Magnetic moments of SmCo4In2Si4 (I-42m)

The starting structure is that of EuIn2Ir4Ge4 (I-42m), with Eu replaced by Sm, Ir replaced by Co, and Ge replaced by Si.

VASP relaxed the atoms and the lattice in PBE, with PBE PAW potentials (Si, Co, In_d, Sm_3), a 520 eV cutoff, Gaussian smearing of 0.1 eV and 6×6×6 k-points along the computed cell's own vectors. The spins are collinear and spin–orbit coupling is left out, so no moment has an orbital part. An atom's moment is the part within a sphere round it, so the atoms' moments needn't add up to the cell's.

Computing times, on virtual CPUs of a shared Intel Xeon server
Method | k-points | Work | Runs | Total CPU time
PBE (VASP) | 6×6×6 | 1 cell of 11 atoms, relaxed | 5 | 3.2 h
A total includes any relaxation, mostly from another method's geometry, and further runs for band edges, spin states, other properties or references, whose cells and meshes can differ.

The 4f electrons of Sm are frozen in the core, as in Sm³⁺, so no computed moment includes theirs. By Hund's rules the free ion has 0.71 μB, from spin and orbit together, and a crystal's field can lower that. The PBE formation energy is against the pure elements, each relaxed by the same method, and has no fitted corrections. In a test on known compounds, such values lay typically 0.05 eV per atom from measured enthalpies, and over 0.18 in one case of ten. It doesn't show whether the crystal is stable against other compounds.

Net spin moment of the 11-atom cell, without the 4f electrons of Sm: PBE gives 0.00 μB
Formation energy: PBE gives −0.473 eV/atom
Volume: PBE gives 15.65 Å³ per atom

In PBE the state given has no atom with a moment of 0.1 μB or more, and no gap or one of under 0.1 eV. Its spins started with sizes of 2.5 μB on Co. The crystal was first relaxed from a start with parallel spins, and two other patterns of signs were then tried at that geometry. Both ended with much the same moments as the first. An order that wasn't tried may lie lower. The relaxation kept the symmetry of the atoms and their starting spins. Any distortions of under 0.02 Å were then averaged out.

The crystal is tetragonal (I-42m). Its 11-atom cell in JSON:
{"lattice_angstrom": [[-3.3033, 3.3033, 3.9451], [3.3033, -3.3033, 3.9451], [3.3033, 3.3033, -3.9451]], "species": ["Si", "Si", "Si", "Si", "Co", "Co", "Co", "Co", "In", "In", "Sm"], "fractional": [[0.124, 0.124, 0.6272], [0.4968, 0.4968, 0.3728], [0.5032, 0.876, 0.0], [0.876, 0.5032, 0.0], [0.5412, 0.243, 0.0], [0.243, 0.5412, 0.0], [0.757, 0.757, 0.2982], [0.4588, 0.4588, 0.7018], [0.5, 0.0, 0.5], [0.0, 0.5, 0.5], [0.0, 0.0, 0.0]]}

Spin moments in μB, without the 4f electrons of Sm, in the same order of atoms:
PBE: 0.00 0.00 0.00 0.00 0.00 0.00 0.00 0.00 0.00 0.00 0.00